Relaxed structures: In6Se3Te2S

Sheets with different numbers of (001) layers were taken from layered In6Se3Te2S, stacked as in the bulk. Indices refer to the conventional cell of the ordered crystal (Cm). On the hexagonal axes of the simpler crystal in which Te and S aren't told apart, (001) is of the type {0001}. Each sheet stands free in vacuum, and its atoms and in-plane lattice relaxed.

A sheet of In6Se3Te2S (Cm), 1 layer, relaxed in PBE+D3(BJ):
12
Lattice="7.0908 -0.0013 0 -3.5443 6.1415 0 0 0 18.5534" pbc="T T F"
Se 4.725 4.088 6.514
Se 1.179 2.041 6.564
Se 1.18 6.135 6.564
In 3.552 2.056 7.805
In -0.02 4.089 7.805
In 3.552 6.119 7.805
In 3.589 2.122 10.598
In -0.095 4.089 10.598
In 3.59 6.054 10.598
S 4.725 4.088 11.731
Te 1.179 2.041 12.092
Te 1.18 6.135 12.092

A sheet of In6Se3Te2S (Cm), 2 layers, relaxed in PBE+D3(BJ):
24
Lattice="7.1001 -0.0007 0 -3.5485 6.1498 0 0 0 27.0196" pbc="T T F"
Se 4.728 4.089 6.481
Se 1.179 2.04 6.576
Se 1.179 6.14 6.576
In 3.562 2.07 7.799
In -0.04 4.09 7.797
In 3.564 6.109 7.797
In 3.603 2.141 10.591
In -0.123 4.09 10.589
In 3.605 6.037 10.589
S 4.728 4.089 11.767
Te 1.176 2.04 12.048
Te 1.18 6.138 12.048
Se 5.895 2.025 15.044
Se 2.357 4.068 15.044
Se -1.205 6.11 14.997
In 1.174 2.003 16.276
In 4.724 4.082 16.288
In 1.15 6.118 16.276
In 1.212 1.937 19.069
In -2.338 4.148 19.079
In 1.073 6.117 19.069
S -1.199 6.12 20.202
Te 5.9 2.013 20.563
Te 2.345 4.067 20.563
